Relaxed structures: SrAuAs

In strained SrAuAs, one As atom in 8 was replaced by Si, Sn or Te. All runs used one cell of 24 atoms, in which the atoms and the lattice normal to the strained plane relaxed.

SrAuAs (Cmcm), under +3% of biaxial strain in the (10-10) plane (on the ordered crystal's own axes), relaxed in PBE (VASP):
{"group": "Cmcm", "cell": {"a": 4.66, "b": 7.706, "c": 8.864}, "sites": [["As", "4c", 0, 0.3296, 0.25], ["Au", "4c", 0, 0.3319, 0.75], ["Sr", "4a", 0, 0, 0]]}

Si substituting for As in SrAuAs (Cmcm), under +3% of biaxial strain in the (10-10) plane (on the ordered crystal's own axes), 1 in 8, spin-polarized, relaxed in PBE (VASP):
{"group": "Fmm2", "cell": {"a": 9.32, "b": 17.729, "c": 15.264}, "sites": [["As", "4a", 0, 0, 0.7131], ["As", "8b", 0.25, 0.25, 0.2897], ["As", "8c", 0, 0.249, 0.5393], ["As", "8d", 0.2482, 0, 0.9592], ["Au", "4a", 0, 0, 0.0487], ["Au", "4a", 0, 0, 0.5413], ["Au", "8b", 0.25, 0.25, 0.4595], ["Au", "8c", 0, 0.2498, 0.7099], ["Au", "8d", 0.2339, 0, 0.2858], ["Si", "4a", 0, 0, 0.2094], ["Sr", "8c", 0, 0.1241, 0.8752], ["Sr", "8c", 0, 0.1255, 0.3751], ["Sr", "16e", 0.2493, 0.1256, 0.625]]}

Sn substituting for As in SrAuAs (Cmcm), under +3% of biaxial strain in the (10-10) plane (on the ordered crystal's own axes), 1 in 8, relaxed in PBE (VASP):
{"group": "Fmm2", "cell": {"a": 9.32, "b": 17.729, "c": 15.46}, "sites": [["As", "4a", 0, 0, 0.7107], ["As", "8b", 0.25, 0.25, 0.29], ["As", "8c", 0, 0.2492, 0.5397], ["As", "8d", 0.249, 0, 0.46], ["Au", "4a", 0, 0, 0.0339], ["Au", "4a", 0, 0, 0.5414], ["Au", "8b", 0.25, 0.25, 0.4596], ["Au", "8c", 0, 0.2479, 0.2101], ["Au", "8d", 0.2452, 0, 0.7922], ["Sn", "4a", 0, 0, 0.2085], ["Sr", "8c", 0, 0.1269, 0.8738], ["Sr", "8c", 0, 0.127, 0.3777], ["Sr", "16e", 0.2449, 0.1274, 0.6249]]}

Te substituting for As in SrAuAs (Cmcm), under +3% of biaxial strain in the (10-10) plane (on the ordered crystal's own axes), 1 in 8, relaxed in PBE (VASP):
{"group": "Fmm2", "cell": {"a": 9.32, "b": 17.729, "c": 15.552}, "sites": [["As", "4a", 0, 0, 0.7051], ["As", "8b", 0.25, 0.25, 0.2899], ["As", "8c", 0, 0.2484, 0.0409], ["As", "8d", 0.2466, 0, 0.4611], ["Au", "4a", 0, 0, 0.0267], ["Au", "4a", 0, 0, 0.5384], ["Au", "8b", 0.25, 0.25, 0.4595], ["Au", "8c", 0, 0.2471, 0.2098], ["Au", "8d", 0.2275, 0, 0.7972], ["Sr", "8c", 0, 0.1281, 0.3792], ["Sr", "8c", 0, 0.1291, 0.8743], ["Sr", "16e", 0.2433, 0.128, 0.6237], ["Te", "4a", 0, 0, 0.2112]]}
